Ti4AlCu3 (I4/mmm)

Ti4AlCu3 was modelled from TiAl (P4/mmm) by replacing 75% of the Al by Cu in an ordered pattern.

How was it computed?
PBEsol: plane-wave DFT (VASP), gave the structure
PET-OMAD-S: machine-learned potential, relaxed for itself

Computing times, on virtual CPUs of a shared server
Method | k-points | One run
PBEsol (VASP) | 9×9×9 | 3.3 min on 1 CPU
PET-OMAD-S | n/a | under 1 s on 1 CPU
One run is the wall time to compute the 8-atom cell from scratch, at fixed geometry with those k-points, plus any analysis of its bands, orbitals and charges, which differs between methods.

The density of states is a broadened average over interpolated bands, and can be 20% or more from the value at the Fermi level itself.

Where are the atoms?
The crystal is tetragonal (I4/mmm). Its primitive cell in extended XYZ format, in Å:
8
Lattice="0 5.3981 0 -5.3981 0 0 2.699 2.699 3.9001" pbc="T T T"
Cu 0 0 0
Cu -2.699 0 0
Cu 0 2.699 0
Al -2.699 2.699 0
Ti 1.35 1.35 1.95
Ti -1.35 1.35 1.95
Ti 1.35 4.049 1.95
Ti -1.35 4.049 1.95

What does the calculation predict?
Property | Method and value
Formation energy (eV/atom) | PBEsol gives −0.135, PET-OMAD-S gives −0.132
Volume per atom (Å³) | PBEsol gives 14.21, PET-OMAD-S gives 14.16
Bulk modulus (GPa) | PET-OMAD-S gives 116
Density of states within 0.4 eV of E_F (states/eV per atom) | PBEsol gives 1.12

It has no band gap in PBEsol, and the states at the Fermi level are mainly Ti d. The force field EAM has no result, as it relaxes the crystal to another structure.

What is known of its stability?
At 0 K, PBEsol finds almost no stiffness against one strain. Its PBEsol energy of mixing from TiAl and TiCu in the P4/mmm structure is +8 meV/atom.